Relaxed structures: ScMnO3

In ScMnO3, one O atom in 24 (site 1 of 3) was replaced by N or S. All runs used one cell of 40 atoms, in which the atoms and the lattice relaxed.

ScMnO3 (P21/c), spin-polarized, not the ground state, relaxed in HSE06:
{"group": "P2_1/c", "cell": {"a": 5.063, "b": 5.335, "c": 8.998, "beta": 119.29}, "sites": [["Mn", "2a", 0, 0, 0], ["Mn", "2d", 0.5, 0, 0.5], ["O", "4e", 0.1348, 0.6878, 0.9545], ["O", "4e", 0.1849, 0.1782, 0.8952], ["O", "4e", 0.4318, 0.5838, 0.7798], ["Sc", "4e", 0.2026, 0.5699, 0.2248]]}

ScMnO3 (P21/c), spin-polarized, not the ground state, relaxed in r2SCAN:
{"group": "P2_1/c", "cell": {"a": 5.039, "b": 5.371, "c": 8.924, "beta": 120.29}, "sites": [["Mn", "2a", 0, 0, 0], ["Mn", "2d", 0.5, 0, 0.5], ["O", "4e", 0.1295, 0.6888, 0.9465], ["O", "4e", 0.2018, 0.1809, 0.905], ["O", "4e", 0.4201, 0.5714, 0.7713], ["Sc", "4e", 0.206, 0.5743, 0.232]]}

N substituting for O (site 1 of 3) in ScMnO3 (P21/c), 1 in 24, spin-polarized, not the ground state, relaxed in HSE06:
40
Lattice="-5.1356 5.4125 0.0159 -4.9301 -5.2216 -0.0005 0.5513 0.0032 7.7841" pbc="T T T"
Mn -7.59 2.808 0.019
Mn -10.003 0.178 0.054
O -5.873 -3.579 0.389
O -5.994 1.628 0.503
O -6.514 -0.975 0.714
O -1.394 -1.001 0.783
O -3.107 -3.009 1.722
O -3.164 2.309 1.745
Sc -5.034 3.107 1.743
Sc -4.984 -2.203 1.77
O -4.137 -0.316 2.142
Sc -2.222 0.411 2.058
Sc -7.255 0.539 2.111
O -9.162 -0.22 2.158
O -5.804 -3.488 3.113
O -5.883 1.868 3.158
O -6.353 -0.875 3.457
O -1.391 -0.909 3.542
Mn -4.658 -5.211 3.886
Mn -2.188 -2.605 3.902
Mn -4.758 0.088 3.913
Mn -2.295 2.708 3.878
O -8.138 1.12 4.265
O -3.166 1.076 4.349
O -3.72 3.682 4.622
O -3.629 -1.668 4.673
O -0.355 0.438 5.631
Sc -2.238 -0.324 5.7
Sc -7.32 -0.246 5.737
O -5.38 0.488 5.687
Sc -4.517 2.401 5.979
Sc -4.47 -2.924 6.05
O -6.342 -2.119 6.053
O -6.403 3.215 6.081
O -8.1 1.211 7.02
O -3.012 1.149 7.094
O -3.557 -1.473 7.349
N -3.603 3.751 7.396
Mn -4.504 0.096 7.767
Mn -2.068 2.756 7.781

N substituting for O (site 1 of 3) in ScMnO3 (P21/c), 1 in 24, spin-polarized, not the ground state, relaxed in PBEsol:
40
Lattice="-4.9853 5.3414 0.1219 -4.9688 -5.3261 0.1045 0.3822 0.0104 7.5176" pbc="T T T"
Mn -2.486 -2.662 0.052
Mn -2.533 2.702 0.063
O -5.884 -3.688 0.609
O -1.509 -1.016 0.615
O -5.928 1.626 0.635
O -6.482 -1.035 0.744
O -3.098 -2.975 1.871
Sc -5.031 -2.268 1.926
O -3.088 2.358 1.892
Sc -5.003 3.086 1.895
O -4.172 -0.308 2.044
Sc -2.234 0.41 1.955
Sc -7.218 0.419 2.095
O -9.164 -0.274 2.168
O -5.771 -3.673 3.294
O -1.382 -1.007 3.291
O -5.782 1.667 3.286
O -6.35 -1.008 3.408
Mn -2.299 2.673 3.822
Mn -4.785 0.014 3.877
Mn -7.272 2.687 3.93
Mn -9.761 0.02 3.984
O -3.214 1.032 4.343
O -3.784 -1.64 4.45
O -8.191 1.039 4.442
O -3.799 3.702 4.431
O -0.426 0.328 5.583
Sc -2.347 -0.383 5.662
O -5.389 0.322 5.708
Sc -4.549 -3.053 5.806
Sc -7.345 -0.401 5.784
Sc -4.544 2.299 5.808
O -6.466 -2.331 5.865
O -6.489 3.001 5.869
O -3.074 1.051 7.024
O -3.675 -1.628 7.12
O -8.077 1.054 7.118
N -3.688 3.704 7.167
Mn -4.598 0.018 7.63
Mn -9.539 -0.008 7.736

N substituting for O (site 1 of 3) in ScMnO3 (P21/c), 1 in 24, spin-polarized, not the ground state, relaxed in r2SCAN:
40
Lattice="-5.0974 5.4148 0.0409 -4.9433 -5.2713 0.0372 0.5013 -0.0043 7.6859" pbc="T T T"
Mn -10 0.121 0.087
Mn -7.565 2.782 0.063
O -5.887 -3.624 0.471
O -5.981 1.642 0.533
O -6.516 -0.997 0.724
O -1.447 -1.017 0.713
O -3.1 -2.997 1.776
Sc -5.005 -2.225 1.829
O -3.149 2.345 1.791
Sc -5.039 3.127 1.801
Sc -2.224 0.422 2.016
O -4.155 -0.298 2.092
Sc -7.248 0.506 2.092
O -9.172 -0.217 2.152
O -5.788 -3.553 3.181
O -5.858 1.811 3.194
O -1.384 -0.956 3.437
O -6.363 -0.918 3.43
Mn 0.248 0.001 3.845
Mn -2.219 -2.634 3.864
Mn -4.771 0.067 3.889
Mn -2.298 2.704 3.854
O -8.17 1.112 4.335
O -3.175 1.059 4.336
O -3.756 3.691 4.538
O -3.682 -1.668 4.578
O -0.374 0.375 5.622
Sc -2.281 -0.355 5.683
Sc -7.33 -0.304 5.74
O -5.382 0.423 5.685
Sc -4.482 -2.988 5.943
Sc -4.532 2.368 5.906
O -6.374 -2.209 5.975
O -6.446 3.143 5.992
O -3.018 1.121 7.058
O -8.087 1.17 7.051
O -3.586 -1.533 7.257
N -3.63 3.747 7.296
Mn -4.529 0.066 7.716
Mn -2.093 2.743 7.699

S substituting for O (site 1 of 3) in ScMnO3 (P21/c), 1 in 24, spin-polarized, not the ground state, relaxed in HSE06:
40
Lattice="-5.094 5.4235 0.0067 -5.0719 -5.4026 -0.048 0.6007 0.0378 7.9098" pbc="T T T"
Mn -7.587 2.725 0.02
Mn -5.017 -5.217 0.211
O -5.878 -3.564 0.273
O -6.07 1.608 0.618
O -6.466 -0.953 0.796
O -1.417 -0.825 0.908
O -3.16 -3.098 1.747
Sc -5.046 -2.259 1.729
O -3.188 2.227 1.725
Sc -5.036 3.115 1.932
O -9.193 -0.354 2.138
Sc -7.258 0.456 2.122
O -4.167 -0.455 2.251
Sc -2.331 0.375 2.264
O -5.897 -3.648 3.029
O -5.837 1.814 3.333
O -6.427 -1.005 3.527
O -1.34 -1.001 3.614
Mn -4.776 -5.31 3.874
Mn -7.267 -2.691 3.89
Mn -2.243 -2.674 3.975
Mn -4.782 -0.123 3.972
O -3.161 1.023 4.301
O -8.199 1.055 4.283
O -3.663 3.672 4.566
O -3.642 -1.72 4.78
O -0.364 0.536 5.619
Sc -7.369 -0.354 5.671
O -5.464 0.347 5.697
Sc -4.609 2.201 5.655
Sc -2.191 -0.373 5.772
Sc -4.484 -3.047 6.135
O -6.371 -2.241 6.07
O -6.392 3.129 6.138
O -3.163 1.019 6.959
O -8.142 1.062 7.083
S -3.766 3.721 7.396
O -3.513 -1.574 7.518
Mn -4.519 0.08 7.844
Mn -1.887 2.671 7.882

S substituting for O (site 1 of 3) in ScMnO3 (P21/c), 1 in 24, spin-polarized, not the ground state, relaxed in PBEsol:
40
Lattice="-5.048 5.4541 0.0757 -5.0325 -5.4396 0.0503 0.467 0.018 7.6022" pbc="T T T"
Mn -5.041 -5.267 0.216
Mn -7.519 2.753 0.16
O -5.816 -3.57 0.394
O -1.526 -0.82 0.736
O -6.495 -0.975 0.753
O -6.016 1.64 0.751
Sc -5.049 -2.26 1.823
O -3.106 2.329 1.812
O -3.121 -3.033 1.87
Sc -4.986 3.17 2.032
O -4.222 -0.353 2.089
O -9.2 -0.29 2.14
Sc -7.257 0.448 2.108
Sc -2.338 0.387 2.157
O -5.83 -3.704 3.13
O -6.417 -1.011 3.436
O -1.356 -1.033 3.418
O -5.777 1.785 3.423
Mn -4.811 -5.372 3.85
Mn -7.274 -2.735 3.876
Mn -2.294 -2.705 3.852
Mn -4.791 -0.12 3.878
O -3.183 0.961 4.222
O -8.221 1.039 4.335
O -3.776 3.682 4.313
O -3.752 -1.736 4.54
Sc -4.706 2.169 5.44
O -0.419 0.429 5.545
Sc -7.363 -0.381 5.636
Sc -2.288 -0.416 5.684
O -5.444 0.266 5.669
O -6.459 -2.352 5.843
Sc -4.52 -3.108 5.921
O -6.504 3.058 5.92
O -3.162 1.025 6.884
O -8.132 1.035 7.046
O -3.603 -1.617 7.232
S -3.88 3.706 7.154
Mn -2.004 2.666 7.595
Mn -4.594 0.07 7.657

S substituting for O (site 1 of 3) in ScMnO3 (P21/c), 1 in 24, spin-polarized, not the ground state, relaxed in r2SCAN:
40
Lattice="-5.0888 5.47 0.0466 -5.0634 -5.4462 0.0169 0.519 0.0204 7.7301" pbc="T T T"
Mn -7.574 2.762 0.113
Mn -5.056 -5.273 0.202
O -5.865 -3.586 0.354
O -6.061 1.637 0.72
O -6.512 -0.966 0.773
O -1.503 -0.822 0.791
O -3.144 -3.065 1.835
Sc -5.066 -2.27 1.787
O -3.15 2.304 1.788
Sc -5.019 3.162 2.007
O -9.237 -0.305 2.139
Sc -7.29 0.452 2.119
O -4.219 -0.388 2.152
Sc -2.344 0.382 2.195
O -5.873 -3.693 3.101
O -5.809 1.817 3.423
O -6.445 -1.008 3.478
O -1.353 -1.029 3.489
Mn -4.813 -5.369 3.866
Mn -7.296 -2.728 3.885
Mn -2.284 -2.704 3.904
Mn -4.804 -0.121 3.92
O -3.184 0.986 4.261
O -8.24 1.052 4.321
O -3.753 3.689 4.394
O -3.724 -1.739 4.636
Sc -4.705 2.2 5.507
O -0.399 0.465 5.584
Sc -7.39 -0.368 5.655
Sc -2.261 -0.399 5.732
O -5.47 0.297 5.694
O -6.446 -2.322 5.933
Sc -4.521 -3.094 6.012
O -6.494 3.097 6.014
O -3.168 1.015 6.932
O -8.167 1.053 7.07
S -3.853 3.721 7.247
O -3.59 -1.615 7.356
Mn -4.584 0.073 7.743
Mn -1.97 2.671 7.71
